Relaxed structures: Y4CSn2

Films of Y4CSn2 with (100) faces were cut to different thicknesses. Each has the bulk's composition, and bare surfaces. Indices refer to the conventional cell of the ordered crystal (I4/mmm). The in-plane lattice was held at the bulk's, and all atoms relaxed.

Y4CSn2 (I4/mmm), relaxed in r2SCAN+rVV10:
{"group": "I4/mmm", "cell": {"a": 4.773, "c": 15.888}, "sites": [["C", "2a", 0, 0, 0], ["Sn", "4e", 0, 0, 0.3597], ["Y", "4c", 0, 0.5, 0], ["Y", "4e", 0, 0, 0.1604]]}

The (100) surface of Y4CSn2 (I4/mmm), 4.7 Å film, relaxed in r2SCAN:
14
Lattice="15.9405 0 0 0 4.7895 0 0 0 15.3686" pbc="T T F"
Y 0 0 6.108
Sn 2.291 2.395 6.438
Sn 13.649 2.395 6.438
Y 7.97 0 6.796
C 7.97 2.395 6.937
Y 5.447 2.395 7.056
Y 10.494 2.395 7.056
Y 2.523 0 8.313
Y 13.417 0 8.313
C 0 0 8.432
Y 0 2.395 8.572
Sn 5.679 0 8.931
Sn 10.262 0 8.931
Y 7.97 2.395 9.261

The (100) surface of Y4CSn2 (I4/mmm), 4.7 Å film, relaxed in PBEsol:
14
Lattice="15.7604 0 0 0 4.7371 0 0 0 15.3686" pbc="T T F"
Y 0 0 6.14
Sn 2.253 2.369 6.472
Sn 13.508 2.369 6.472
Y 7.88 0 6.764
C 7.88 2.369 6.925
Y 5.388 2.369 7.025
Y 10.373 2.369 7.025
Y 2.492 0 8.344
Y 13.268 0 8.344
C 0 0 8.444
Y 0 2.369 8.604
Sn 5.628 0 8.897
Sn 10.133 0 8.897
Y 7.88 2.369 9.229

The (100) surface of Y4CSn2 (I4/mmm), 7.1 Å film, relaxed in r2SCAN:
21
Lattice="15.9405 0 0 0 4.7895 0 0 0 17.7372" pbc="T T F"
Y 7.97 0 6.247
Y 0 0 6.457
C 7.97 2.395 6.493
Sn 2.278 2.395 6.678
Sn 13.662 2.395 6.678
Y 5.414 2.395 6.815
Y 10.526 2.395 6.815
C 0 0 8.869
Y 2.521 0 8.869
Sn 5.818 0 8.869
Sn 10.123 0 8.869
Y 13.419 0 8.869
Y 0 2.395 8.869
Y 7.97 2.395 8.869
Y 5.414 2.395 10.922
Y 10.526 2.395 10.922
Sn 2.278 2.395 11.059
Sn 13.662 2.395 11.059
C 7.97 2.395 11.244
Y 0 0 11.28
Y 7.97 0 11.49

The (100) surface of Y4CSn2 (I4/mmm), 7.1 Å film, relaxed in PBEsol:
21
Lattice="15.7604 0 0 0 4.7371 0 0 0 17.7372" pbc="T T F"
Y 7.88 0 6.276
Y 0 0 6.482
C 7.88 2.369 6.517
Sn 2.254 2.369 6.718
Sn 13.507 2.369 6.718
Y 5.37 2.369 6.82
Y 10.391 2.369 6.82
C 0 0 8.869
Y 2.505 0 8.869
Sn 5.768 0 8.869
Sn 9.993 0 8.869
Y 13.255 0 8.869
Y 0 2.369 8.869
Y 7.88 2.369 8.869
Y 5.37 2.369 10.917
Y 10.391 2.369 10.917
Sn 2.254 2.369 11.019
Sn 13.507 2.369 11.019
C 7.88 2.369 11.22
Y 0 0 11.255
Y 7.88 0 11.461

The (100) surface of Y4CSn2 (I4/mmm), 9.5 Å film, relaxed in r2SCAN:
28
Lattice="15.9405 0 0 0 4.7895 0 0 0 20.1057" pbc="T T F"
Y 0 0 6.251
Y 7.97 0 6.515
Sn 2.314 2.395 6.563
C 7.97 2.395 6.626
Sn 13.626 2.395 6.563
Y 5.384 2.395 6.945
Y 10.556 2.395 6.945
Y 0 2.395 8.635
C 0 0 8.653
Y 2.531 0 8.715
Y 13.409 0 8.715
Sn 5.774 0 8.925
Sn 10.167 0 8.925
Y 7.97 2.395 9.039
Y 0 0 11.066
Sn 2.196 2.395 11.181
Sn 13.744 2.395 11.181
Y 5.439 2.395 11.39
Y 10.502 2.395 11.39
Y 7.97 0 11.471
C 7.97 2.395 11.453
Y 2.586 0 13.16
Y 13.355 0 13.16
C 0 0 13.48
Sn 5.656 0 13.543
Sn 10.284 0 13.543
Y 0 2.395 13.591
Y 7.97 2.395 13.855

The (100) surface of Y4CSn2 (I4/mmm), 9.5 Å film, relaxed in PBEsol:
28
Lattice="15.7604 0 0 0 4.7371 0 0 0 20.1057" pbc="T T F"
Y 0 0 6.282
Y 7.88 0 6.557
Sn 2.286 2.369 6.604
Sn 13.475 2.369 6.604
C 7.88 2.369 6.677
Y 5.336 2.369 6.975
Y 10.424 2.369 6.975
C 0 0 8.651
Y 2.506 0 8.738
Y 13.254 0 8.738
Y 0 2.369 8.653
Sn 5.714 0 8.957
Sn 10.047 0 8.957
Y 7.88 2.369 9.059
Y 0 0 11.047
Sn 2.167 2.369 11.148
Sn 13.594 2.369 11.148
Y 5.374 2.369 11.368
Y 10.387 2.369 11.368
Y 7.88 0 11.453
C 7.88 2.369 11.455
Y 2.544 0 13.131
Y 13.216 0 13.131
C 0 0 13.429
Sn 5.595 0 13.501
Sn 10.166 0 13.501
Y 0 2.369 13.549
Y 7.88 2.369 13.824

The (100) surface of Y4CSn2 (I4/mmm), 11.8 Å film, relaxed in r2SCAN:
35
Lattice="15.9405 0 0 0 4.7895 0 0 0 22.4743" pbc="T T F"
Y 7.97 0 6.294
Y 0 0 6.39
C 7.97 2.395 6.475
Sn 2.283 2.395 6.648
Sn 13.658 2.395 6.648
Y 5.368 2.395 6.803
Y 10.573 2.395 6.803
C 0 0 8.783
Y 2.516 0 8.843
Sn 5.772 0 8.842
Sn 10.168 0 8.842
Y 13.424 0 8.843
Y 0 2.395 8.8
Y 7.97 2.395 8.837
Y 0 0 11.237
Y 7.97 0 11.237
Sn 2.228 2.395 11.237
Y 5.412 2.395 11.237
C 7.97 2.395 11.237
Y 10.528 2.395 11.237
Sn 13.712 2.395 11.237
Y 2.516 0 13.631
Sn 5.772 0 13.632
Sn 10.168 0 13.632
Y 13.424 0 13.631
Y 7.97 2.395 13.637
C 0 0 13.691
Y 0 2.395 13.674
Y 5.368 2.395 15.671
Y 10.573 2.395 15.671
Sn 2.283 2.395 15.827
Sn 13.658 2.395 15.827
C 7.97 2.395 16
Y 0 0 16.085
Y 7.97 0 16.18

The (100) surface of Y4CSn2 (I4/mmm), 11.8 Å film, relaxed in PBEsol:
35
Lattice="15.7604 0 0 0 4.7371 0 0 0 22.4743" pbc="T T F"
Y 0 0 6.443
Y 7.88 0 6.372
C 7.88 2.369 6.521
Sn 2.255 2.369 6.706
Sn 13.505 2.369 6.706
Y 5.316 2.369 6.834
Y 10.444 2.369 6.834
C 0 0 8.806
Y 0 2.369 8.837
Y 2.495 0 8.88
Sn 5.713 0 8.866
Sn 10.047 0 8.866
Y 13.265 0 8.88
Y 7.88 2.369 8.866
Y 0 0 11.237
Y 7.88 0 11.237
Sn 2.203 2.369 11.237
Y 5.356 2.369 11.237
C 7.88 2.369 11.237
Y 10.405 2.369 11.237
Sn 13.557 2.369 11.237
Y 2.495 0 13.594
Sn 5.713 0 13.609
Sn 10.047 0 13.609
Y 13.265 0 13.594
Y 0 2.369 13.638
Y 7.88 2.369 13.609
C 0 0 13.669
Y 5.316 2.369 15.64
Y 10.444 2.369 15.64
Sn 2.255 2.369 15.768
Sn 13.505 2.369 15.768
Y 0 0 16.032
C 7.88 2.369 15.953
Y 7.88 0 16.102

The (100) surface of Y4CSn2 (I4/mmm), 11.8 Å film, relaxed in r2SCAN+rVV10:
35
Lattice="15.8877 0 0 0 4.7732 0 0 0 22.4743" pbc="T T F"
Y 7.944 0 6.305
Y 0 0 6.396
C 7.944 2.387 6.486
Sn 2.272 2.387 6.663
Sn 13.615 2.387 6.663
Y 5.345 2.387 6.811
Y 10.543 2.387 6.811
C 0 0 8.791
Y 0 2.387 8.811
Y 7.944 2.387 8.844
Y 2.515 0 8.854
Sn 5.753 0 8.852
Sn 10.134 0 8.852
Y 13.373 0 8.854
Y 0 0 11.237
Y 7.944 0 11.237
Sn 2.221 2.387 11.237
Y 5.391 2.387 11.237
C 7.944 2.387 11.237
Y 10.497 2.387 11.237
Sn 13.666 2.387 11.237
Y 2.515 0 13.62
Sn 5.753 0 13.622
Sn 10.134 0 13.622
Y 13.373 0 13.62
Y 7.944 2.387 13.63
C 0 0 13.684
Y 0 2.387 13.663
Y 5.345 2.387 15.664
Y 10.543 2.387 15.664
Sn 2.272 2.387 15.812
Sn 13.615 2.387 15.812
C 7.944 2.387 15.989
Y 0 0 16.078
Y 7.944 0 16.17
